Relaxed structures: Cd4S3Se

In Cd4S3Se, every Cd atom was replaced by Mn, Hg or Pb. Each began in the structure of Cd4S3Se, and the atoms and the lattice relaxed within its symmetry.

Cd4S3Se (Cm), relaxed in r2SCAN:
{"group": "Cm", "cell": {"a": 13.937, "b": 4.2, "c": 7.275, "beta": 100.05}, "sites": [["Cd", "2a", 0.0012, 0, 0.9917], ["Cd", "2a", 0.0041, 0.5, 0.5101], ["Cd", "2a", 0.243, 0.5, 0.2478], ["Cd", "2a", 0.2518, 0, 0.7505], ["S", "2a", 0.1866, 0, 0.0587], ["S", "2a", 0.1896, 0.5, 0.5665], ["S", "2a", 0.4376, 0, 0.8133], ["Se", "2a", 0.4362, 0.5, 0.3113]]}

Cd4S3Se (Cm), relaxed in r2SCAN+rVV10:
{"group": "Cm", "cell": {"a": 13.87, "b": 4.18, "c": 7.239, "beta": 100.06}, "sites": [["Cd", "2a", 0.0012, 0, 0.9917], ["Cd", "2a", 0.0042, 0.5, 0.5102], ["Cd", "2a", 0.2428, 0.5, 0.2478], ["Cd", "2a", 0.2519, 0, 0.7505], ["S", "2a", 0.1866, 0, 0.0586], ["S", "2a", 0.1896, 0.5, 0.5666], ["S", "2a", 0.4376, 0, 0.8133], ["Se", "2a", 0.436, 0.5, 0.3112]]}

Cd4S3Se (Cm), relaxed in HISS:
{"group": "Cm", "cell": {"a": 13.876, "b": 4.182, "c": 7.244, "beta": 100.04}, "sites": [["Cd", "2a", 0.0012, 0, 0.9918], ["Cd", "2a", 0.004, 0.5, 0.5101], ["Cd", "2a", 0.2432, 0.5, 0.2479], ["Cd", "2a", 0.2518, 0, 0.7505], ["S", "2a", 0.1865, 0, 0.0588], ["S", "2a", 0.1895, 0.5, 0.5663], ["S", "2a", 0.4376, 0, 0.8132], ["Se", "2a", 0.4363, 0.5, 0.3114]]}

Mn4S3Se (Cm), spin-polarized, not the ground state, relaxed in PBEsol:
{"group": "Cm", "cell": {"a": 13.037, "b": 3.923, "c": 6.803, "beta": 100.02}, "sites": [["Mn", "2a", 0.0016, 0, 0.9871], ["Mn", "2a", 0.0061, 0.5, 0.5153], ["Mn", "2a", 0.2418, 0.5, 0.2471], ["Mn", "2a", 0.2507, 0, 0.7511], ["S", "2a", 0.1862, 0, 0.0589], ["S", "2a", 0.1902, 0.5, 0.5666], ["S", "2a", 0.4366, 0, 0.8131], ["Se", "2a", 0.4368, 0.5, 0.3109]]}

Mn4S3Se (Cm), spin-polarized, not the ground state, relaxed in r2SCAN+rVV10:
{"group": "Cm", "cell": {"a": 13.353, "b": 4.024, "c": 6.969, "beta": 100.08}, "sites": [["Mn", "2a", 0.0014, 0, 0.9899], ["Mn", "2a", 0.005, 0.5, 0.5124], ["Mn", "2a", 0.2419, 0.5, 0.2473], ["Mn", "2a", 0.2518, 0, 0.7507], ["S", "2a", 0.1865, 0, 0.0583], ["S", "2a", 0.19, 0.5, 0.5669], ["S", "2a", 0.4374, 0, 0.8134], ["Se", "2a", 0.436, 0.5, 0.311]]}

Mn4S3Se (Cm), spin-polarized, not the ground state, relaxed in HSE06:
{"group": "Cm", "cell": {"a": 13.492, "b": 4.066, "c": 7.043, "beta": 100.06}, "sites": [["Mn", "2a", 0.0014, 0, 0.9902], ["Mn", "2a", 0.0048, 0.5, 0.512], ["Mn", "2a", 0.2422, 0.5, 0.2475], ["Mn", "2a", 0.2518, 0, 0.7506], ["S", "2a", 0.1864, 0, 0.0584], ["S", "2a", 0.1898, 0.5, 0.5668], ["S", "2a", 0.4375, 0, 0.8133], ["Se", "2a", 0.4362, 0.5, 0.3112]]}

Mn4S3Se (Cm), spin-polarized, not the ground state, relaxed in HISS:
{"group": "Cm", "cell": {"a": 13.494, "b": 4.067, "c": 7.044, "beta": 100.06}, "sites": [["Mn", "2a", 0.0013, 0, 0.9904], ["Mn", "2a", 0.0047, 0.5, 0.5118], ["Mn", "2a", 0.2423, 0.5, 0.2475], ["Mn", "2a", 0.2518, 0, 0.7507], ["S", "2a", 0.1863, 0, 0.0584], ["S", "2a", 0.1897, 0.5, 0.5667], ["S", "2a", 0.4376, 0, 0.8132], ["Se", "2a", 0.4362, 0.5, 0.3113]]}

Hg4S3Se (Cm), relaxed in r2SCAN:
{"group": "Cm", "cell": {"a": 14.062, "b": 4.235, "c": 7.335, "beta": 100.03}, "sites": [["Hg", "2a", 0.0012, 0, 0.9929], ["Hg", "2a", 0.0046, 0.5, 0.5097], ["Hg", "2a", 0.242, 0.5, 0.2476], ["Hg", "2a", 0.2528, 0, 0.7503], ["S", "2a", 0.1864, 0, 0.0581], ["S", "2a", 0.1896, 0.5, 0.5667], ["S", "2a", 0.4379, 0, 0.8133], ["Se", "2a", 0.4356, 0.5, 0.3115]]}

Hg4S3Se (Cm), relaxed in r2SCAN+rVV10:
{"group": "Cm", "cell": {"a": 13.983, "b": 4.21, "c": 7.29, "beta": 100.04}, "sites": [["Hg", "2a", 0.0012, 0, 0.9932], ["Hg", "2a", 0.0048, 0.5, 0.5095], ["Hg", "2a", 0.2415, 0.5, 0.2474], ["Hg", "2a", 0.2531, 0, 0.7503], ["S", "2a", 0.1865, 0, 0.0578], ["S", "2a", 0.1897, 0.5, 0.5669], ["S", "2a", 0.438, 0, 0.8134], ["Se", "2a", 0.4352, 0.5, 0.3115]]}

Hg4S3Se (Cm), relaxed in HSE06:
{"group": "Cm", "cell": {"a": 14.046, "b": 4.231, "c": 7.33, "beta": 100.03}, "sites": [["Hg", "2a", 0.0012, 0, 0.9927], ["Hg", "2a", 0.0042, 0.5, 0.5096], ["Hg", "2a", 0.2427, 0.5, 0.2478], ["Hg", "2a", 0.2523, 0, 0.7502], ["S", "2a", 0.1865, 0, 0.0586], ["S", "2a", 0.1894, 0.5, 0.5663], ["S", "2a", 0.4377, 0, 0.8132], ["Se", "2a", 0.436, 0.5, 0.3115]]}

Hg4S3Se (Cm), relaxed in HISS:
{"group": "Cm", "cell": {"a": 13.945, "b": 4.201, "c": 7.276, "beta": 100.03}, "sites": [["Hg", "2a", 0.0012, 0, 0.9926], ["Hg", "2a", 0.0043, 0.5, 0.5097], ["Hg", "2a", 0.2426, 0.5, 0.2478], ["Hg", "2a", 0.2524, 0, 0.7503], ["S", "2a", 0.1865, 0, 0.0585], ["S", "2a", 0.1894, 0.5, 0.5664], ["S", "2a", 0.4377, 0, 0.8132], ["Se", "2a", 0.4359, 0.5, 0.3115]]}

Mn4S3Se (Cm), held on the lattice of Cd4S3Se, spin-polarized, relaxed in r2SCAN:
{"group": "Cm", "cell": {"a": 13.937, "b": 4.201, "c": 7.274, "beta": 100.06}, "sites": [["Mn", "2a", 0.0014, 0, 0.9902], ["Mn", "2a", 0.0044, 0.5, 0.5119], ["Mn", "2a", 0.2428, 0.5, 0.2477], ["Mn", "2a", 0.2516, 0, 0.7505], ["S", "2a", 0.186, 0, 0.0587], ["S", "2a", 0.1893, 0.5, 0.5663], ["S", "2a", 0.4378, 0, 0.8129], ["Se", "2a", 0.4368, 0.5, 0.3119]]}

Mn4S3Se (Cm), held on the lattice of Cd4S3Se, spin-polarized, relaxed in PBEsol:
{"group": "Cm", "cell": {"a": 13.812, "b": 4.163, "c": 7.209, "beta": 100.06}, "sites": [["Mn", "2a", 0.0016, 0, 0.9894], ["Mn", "2a", 0.0048, 0.5, 0.5129], ["Mn", "2a", 0.2423, 0.5, 0.2475], ["Mn", "2a", 0.2515, 0, 0.7504], ["S", "2a", 0.186, 0, 0.0586], ["S", "2a", 0.1894, 0.5, 0.5665], ["S", "2a", 0.4377, 0, 0.8129], ["Se", "2a", 0.4367, 0.5, 0.3118]]}

Mn4S3Se (Cm), held on the lattice of Cd4S3Se, spin-polarized, relaxed in r2SCAN+rVV10:
{"group": "Cm", "cell": {"a": 13.87, "b": 4.181, "c": 7.238, "beta": 100.07}, "sites": [["Mn", "2a", 0.0014, 0, 0.9901], ["Mn", "2a", 0.0045, 0.5, 0.512], ["Mn", "2a", 0.2426, 0.5, 0.2476], ["Mn", "2a", 0.2516, 0, 0.7505], ["S", "2a", 0.1861, 0, 0.0586], ["S", "2a", 0.1894, 0.5, 0.5664], ["S", "2a", 0.4377, 0, 0.8129], ["Se", "2a", 0.4367, 0.5, 0.3118]]}

Mn4S3Se (Cm), held on the lattice of Cd4S3Se, spin-polarized, relaxed in HSE06:
{"group": "Cm", "cell": {"a": 13.957, "b": 4.207, "c": 7.286, "beta": 100.05}, "sites": [["Mn", "2a", 0.0014, 0, 0.9904], ["Mn", "2a", 0.0043, 0.5, 0.5116], ["Mn", "2a", 0.2428, 0.5, 0.2477], ["Mn", "2a", 0.2516, 0, 0.7505], ["S", "2a", 0.1861, 0, 0.0587], ["S", "2a", 0.1893, 0.5, 0.5663], ["S", "2a", 0.4378, 0, 0.8129], ["Se", "2a", 0.4367, 0.5, 0.3119]]}

Mn4S3Se (Cm), held on the lattice of Cd4S3Se, spin-polarized, relaxed in HISS:
{"group": "Cm", "cell": {"a": 13.876, "b": 4.182, "c": 7.243, "beta": 100.05}, "sites": [["Mn", "2a", 0.0013, 0, 0.9906], ["Mn", "2a", 0.0043, 0.5, 0.5114], ["Mn", "2a", 0.2428, 0.5, 0.2477], ["Mn", "2a", 0.2517, 0, 0.7505], ["S", "2a", 0.1861, 0, 0.0586], ["S", "2a", 0.1893, 0.5, 0.5664], ["S", "2a", 0.4378, 0, 0.8129], ["Se", "2a", 0.4366, 0.5, 0.3118]]}
